Relaxed structures: TaWCo3Cu

One point defect at a time was put into TaWCo3Cu: Ta vacancy; Co-on-Ta antisite; Cu-on-W antisite. The perfect cell has 24 atoms. Its lattice was held, and the atoms relaxed.

A neutral Ta vacancy in TaWCo3Cu (R3m), 24-atom cell, relaxed in LDA (VASP):
{"group": "R3m", "cell": {"a": 9.373, "c": 11.234}, "sites": [["Co", "9b", 0.0828, 0.1657, 0.5289], ["Co", "9b", 0.1657, 0.0829, 0.1918], ["Co", "18c", 0.08, 0.4123, 0.5552], ["Cu", "3a", 0, 0, 0.36], ["Cu", "9b", 0.0373, 0.5187, 0.3807], ["Ta", "9b", 0.0057, 0.5028, 0.7518], ["W", "3a", 0, 0, 0.9808], ["W", "9b", 0.1707, 0.3414, 0.3389]]}

A neutral Co-on-Ta antisite in TaWCo3Cu (R3m), 24-atom cell, spin-polarized, relaxed in LDA (VASP):
{"group": "R3m", "cell": {"a": 9.373, "c": 11.234}, "sites": [["Co", "3a", 0, 0, 0.749], ["Co", "9b", 0.0826, 0.1651, 0.543], ["Co", "9b", 0.1647, 0.0824, 0.2078], ["Co", "18c", 0.001, 0.2504, 0.8741], ["Cu", "3a", 0, 0, 0.375], ["Cu", "9b", 0.1679, 0.3358, 0.7076], ["Ta", "9b", 0.0021, 0.5011, 0.7522], ["W", "3a", 0, 0, 0.9794], ["W", "9b", 0.1764, 0.3529, 0.3401]]}

A neutral Cu-on-W antisite in TaWCo3Cu (R3m), 24-atom cell, relaxed in LDA (VASP):
{"group": "R3m", "cell": {"a": 9.373, "c": 11.234}, "sites": [["Co", "9b", 0.0828, 0.1657, 0.5509], ["Co", "9b", 0.1658, 0.0829, 0.218], ["Co", "18c", 0.0803, 0.4124, 0.5317], ["Cu", "3a", 0, 0, 0.0022], ["Cu", "3a", 0, 0, 0.384], ["Cu", "9b", 0.1766, 0.3533, 0.7047], ["Ta", "3a", 0, 0, 0.7608], ["Ta", "9b", 0.0066, 0.5033, 0.7476], ["W", "9b", 0.1699, 0.3398, 0.333]]}
